Relaxed structures: Bi4Se3

In Bi4Se3, one Bi atom in 16 (6-fold site) was replaced by Ge or In. All runs used one cell of 28 atoms, in which the atoms and the lattice relaxed.

Bi4Se3 (R-3m), relaxed in LDA (CP2K):
{"group": "R-3m", "cell": {"a": 4.246, "c": 39.075}, "sites": [["Bi", "6c", 0, 0, 0.145], ["Bi", "6c", 0, 0, 0.2868], ["Se", "3a", 0, 0, 0], ["Se", "6c", 0, 0, 0.4185]]}

Ge substituting for Bi (6-fold site) in Bi4Se3 (R-3m), 1 in 16, relaxed in r2SCAN+D3(BJ) (our DFT code):
{"group": "R3m", "cell": {"a": 8.42, "c": 41.232}, "sites": [["Bi", "3a", 0, 0, 0.1442], ["Bi", "3a", 0, 0, 0.2911], ["Bi", "3a", 0, 0, 0.855], ["Bi", "9b", 0.0017, 0.5009, 0.8542], ["Bi", "9b", 0.1669, 0.3338, 0.6213], ["Bi", "9b", 0.1671, 0.3342, 0.0454], ["Bi", "9b", 0.1674, 0.3349, 0.4784], ["Ge", "3a", 0, 0, 0.7152], ["Se", "3a", 0, 0, 0.0003], ["Se", "3a", 0, 0, 0.416], ["Se", "3a", 0, 0, 0.584], ["Se", "9b", 0.0034, 0.5017, 0.5844], ["Se", "9b", 0.0047, 0.5023, 0.9998], ["Se", "9b", 0.015, 0.5075, 0.4146]]}

Ge substituting for Bi (6-fold site) in Bi4Se3 (R-3m), 1 in 16, relaxed in rVV10 (our DFT code):
{"group": "R3m", "cell": {"a": 8.607, "c": 41.083}, "sites": [["Bi", "3a", 0, 0, 0.1433], ["Bi", "3a", 0, 0, 0.2903], ["Bi", "3a", 0, 0, 0.8558], ["Bi", "9b", 0.0001, 0.5, 0.7129], ["Bi", "9b", 0.0007, 0.5003, 0.2874], ["Bi", "9b", 0.0025, 0.5013, 0.8548], ["Bi", "9b", 0.1676, 0.3352, 0.4778], ["Ge", "3a", 0, 0, 0.7147], ["Se", "3a", 0, 0, 0.0002], ["Se", "3a", 0, 0, 0.4176], ["Se", "3a", 0, 0, 0.5823], ["Se", "9b", 0.0002, 0.5001, 0], ["Se", "9b", 0.0008, 0.5004, 0.5829], ["Se", "9b", 0.0142, 0.5071, 0.416]]}

Ge substituting for Bi (6-fold site) in Bi4Se3 (R-3m), 1 in 16, relaxed in LDA (CP2K):
{"group": "R3m", "cell": {"a": 8.364, "c": 39.571}, "sites": [["Bi", "3a", 0, 0, 0.144], ["Bi", "3a", 0, 0, 0.7094], ["Bi", "3a", 0, 0, 0.8572], ["Bi", "9b", 0, 0.5, 0.2869], ["Bi", "9b", 0.0021, 0.5011, 0.8556], ["Bi", "9b", 0.1672, 0.3343, 0.0461], ["Bi", "9b", 0.1683, 0.3366, 0.4786], ["Ge", "3a", 0, 0, 0.2857], ["Se", "3a", 0, 0, 0.4189], ["Se", "3a", 0, 0, 0.5812], ["Se", "3a", 0, 0, 0.9999], ["Se", "9b", 0.0013, 0.5007, 0.418], ["Se", "9b", 0.004, 0.502, 0.9994], ["Se", "9b", 0.1757, 0.3515, 0.9166]]}

In substituting for Bi (6-fold site) in Bi4Se3 (R-3m), 1 in 16, relaxed in r2SCAN+D3(BJ) (our DFT code) (doubtful):
{"group": "R3m", "cell": {"a": 8.492, "c": 40.755}, "sites": [["Bi", "3a", 0, 0, 0.1445], ["Bi", "3a", 0, 0, 0.2883], ["Bi", "3a", 0, 0, 0.855], ["Bi", "9b", 0.0009, 0.5004, 0.7124], ["Bi", "9b", 0.0022, 0.5011, 0.8543], ["Bi", "9b", 0.0026, 0.5013, 0.2884], ["Bi", "9b", 0.1671, 0.3342, 0.479], ["In", "3a", 0, 0, 0.7113], ["Se", "3a", 0, 0, 0.4159], ["Se", "3a", 0, 0, 0.584], ["Se", "3a", 0, 0, 0.9999], ["Se", "9b", 0.0121, 0.5061, 0.4136], ["Se", "9b", 0.1691, 0.3382, 0.9182], ["Se", "9b", 0.1748, 0.3496, 0.3345]]}

In substituting for Bi (6-fold site) in Bi4Se3 (R-3m), 1 in 16, relaxed in rVV10 (our DFT code):
{"group": "R3m", "cell": {"a": 8.653, "c": 40.889}, "sites": [["Bi", "3a", 0, 0, 0.1433], ["Bi", "3a", 0, 0, 0.2887], ["Bi", "3a", 0, 0, 0.8555], ["Bi", "9b", 0.001, 0.5005, 0.2873], ["Bi", "9b", 0.0011, 0.5005, 0.7131], ["Bi", "9b", 0.0029, 0.5015, 0.855], ["Bi", "9b", 0.1668, 0.3336, 0.4783], ["In", "3a", 0, 0, 0.7132], ["Se", "3a", 0, 0, 0.4175], ["Se", "3a", 0, 0, 0.5822], ["Se", "3a", 0, 0, 0.9999], ["Se", "9b", 0.0051, 0.5025, 0.4163], ["Se", "9b", 0.1671, 0.3341, 0.9163], ["Se", "9b", 0.1701, 0.3401, 0.3337]]}

In substituting for Bi (6-fold site) in Bi4Se3 (R-3m), 1 in 16, relaxed in LDA (CP2K):
{"group": "R3m", "cell": {"a": 8.448, "c": 39.051}, "sites": [["Bi", "3a", 0, 0, 0.1437], ["Bi", "3a", 0, 0, 0.288], ["Bi", "3a", 0, 0, 0.8555], ["Bi", "9b", 0.0007, 0.5004, 0.7133], ["Bi", "9b", 0.002, 0.501, 0.2872], ["Bi", "9b", 0.0024, 0.5012, 0.855], ["Bi", "9b", 0.1671, 0.3342, 0.4782], ["In", "3a", 0, 0, 0.7128], ["Se", "3a", 0, 0, 0.4187], ["Se", "3a", 0, 0, 0.581], ["Se", "3a", 0, 0, 0.9999], ["Se", "9b", 0.0109, 0.5055, 0.4168], ["Se", "9b", 0.1691, 0.3382, 0.9153], ["Se", "9b", 0.174, 0.3481, 0.3345]]}
